Relaxed structures: MgZnSe2

The outermost plane of Se on both faces of a (11-20) film of MgZnSe2 was replaced by O or Te. The film has 20 atoms in its cell. They relaxed, at the in-plane lattice that an earlier step gave it.

A (11-20) film of MgZnSe2, about 10 Å thick, relaxed in PBEsol (VASP):
20
Lattice="6.7111 0 0 0 7.0768 0 0 0 21.172" pbc="T T F"
Se 4.27 6.047 6.247
Se 0.725 3.449 6.443
Mg 3.154 3.906 6.851
Zn 6.426 5.513 7.054
Mg 3.444 7.056 8.43
Zn 0.07 2.367 8.513
Se 4.305 2.372 8.49
Se 0.826 7.061 8.568
Se 0.821 3.512 10.586
Mg 3.421 3.508 10.586
Zn 0.041 5.878 10.586
Se 4.287 5.916 10.586
Se 0.826 7.061 12.604
Zn 0.07 2.367 12.659
Se 4.305 2.372 12.682
Mg 3.444 7.056 12.742
Zn 6.426 5.513 14.118
Mg 3.154 3.906 14.321
Se 0.725 3.449 14.729
Se 4.27 6.047 14.925

A (11-20) film of MgZnSe2, about 10 Å thick, with O for the outermost Se, relaxed in PBEsol (VASP):
20
Lattice="6.7111 0 0 0 7.0768 0 0 0 21.6761" pbc="T T F"
O 4.182 5.524 7.523
O 0.775 3.928 7.574
Mg 2.699 4.256 7.676
Zn 6.009 5.108 7.716
Se 4.364 2.372 8.565
Se 0.883 0.023 8.672
Zn 0.209 2.443 8.744
Mg 3.633 7 8.656
Mg 3.712 3.383 10.838
Se 1.045 3.596 10.838
Se 4.474 5.875 10.838
Zn 0.271 6.039 10.838
Zn 0.209 2.443 12.933
Se 0.883 0.023 13.004
Mg 3.633 7 13.02
Se 4.364 2.372 13.111
Mg 2.699 4.256 14
Zn 6.009 5.108 13.961
O 0.775 3.928 14.102
O 4.182 5.524 14.153

A (11-20) film of MgZnSe2, about 10 Å thick, with Te for the outermost Se, relaxed in PBEsol (VASP):
20
Lattice="6.7111 0 0 0 7.0768 0 0 0 21.6761" pbc="T T F"
Te 4.243 6.243 6.18
Te 0.689 3.298 6.447
Mg 3.312 3.818 6.929
Zn 6.508 5.598 7.163
Mg 3.407 0.017 8.677
Zn 0.046 2.309 8.775
Se 4.288 2.407 8.777
Se 0.808 7.012 8.85
Se 0.788 3.466 10.838
Mg 3.37 3.569 10.838
Zn 6.706 5.807 10.838
Se 4.255 5.959 10.838
Se 0.808 7.012 12.826
Zn 0.046 2.309 12.901
Se 4.288 2.407 12.899
Mg 3.407 0.017 12.999
Zn 6.508 5.598 14.513
Mg 3.312 3.818 14.747
Te 0.689 3.298 15.229
Te 4.243 6.243 15.496
